Relaxed structures: K2PtCl4

In K2PtCl4, one Cl atom in 16 was replaced by S or Se. All runs used one cell of 28 atoms, in which the atoms and the lattice relaxed.

K2PtCl4 (P4/mmm), relaxed in PBE (GPAW):
{"group": "P4/mmm", "cell": {"a": 7.09, "c": 4.232}, "sites": [["Cl", "4j", 0.2319, 0.2319, 0], ["K", "2e", 0, 0.5, 0.5], ["Pt", "1a", 0, 0, 0]]}

S substituting for Cl in K2PtCl4 (P4/mmm), 1 in 16, spin-polarized, relaxed in PBE (GPAW):
{"group": "Imm2", "cell": {"a": 10.124, "b": 16.82, "c": 10.053}, "sites": [["Cl", "2a", 0, 0, 0.2292], ["Cl", "2a", 0, 0, 0.7663], ["Cl", "2b", 0, 0.5, 0.2375], ["Cl", "4c", 0.2296, 0, 0.9977], ["Cl", "4c", 0.2307, 0.5, 0.0013], ["Cl", "4d", 0, 0.2509, 0.231], ["Cl", "4d", 0, 0.2528, 0.7683], ["Cl", "8e", 0.2298, 0.2514, 0.9996], ["K", "8e", 0.2465, 0.124, 0.2484], ["K", "8e", 0.2494, 0.1252, 0.7514], ["Pt", "2a", 0, 0, 0.9976], ["Pt", "2b", 0, 0.5, 0.9985], ["Pt", "4d", 0, 0.2517, 0.9995], ["S", "2b", 0, 0.5, 0.7774]]}

Se substituting for Cl in K2PtCl4 (P4/mmm), 1 in 16, spin-polarized, relaxed in PBE (GPAW):
{"group": "Imm2", "cell": {"a": 10.235, "b": 16.847, "c": 10.013}, "sites": [["Cl", "2a", 0, 0, 0.23], ["Cl", "2a", 0, 0, 0.7651], ["Cl", "2b", 0, 0.5, 0.2411], ["Cl", "4c", 0.227, 0, 0.9976], ["Cl", "4c", 0.2281, 0.5, 0.0026], ["Cl", "4d", 0, 0.2524, 0.2321], ["Cl", "4d", 0, 0.2535, 0.7675], ["Cl", "8e", 0.2274, 0.2517, 0.9998], ["K", "8e", 0.2406, 0.1255, 0.249], ["K", "8e", 0.2497, 0.1246, 0.7517], ["Pt", "2a", 0, 0, 0.9972], ["Pt", "2b", 0, 0.5, 0.0005], ["Pt", "4d", 0, 0.2525, 0.9995], ["Se", "2b", 0, 0.5, 0.7653]]}
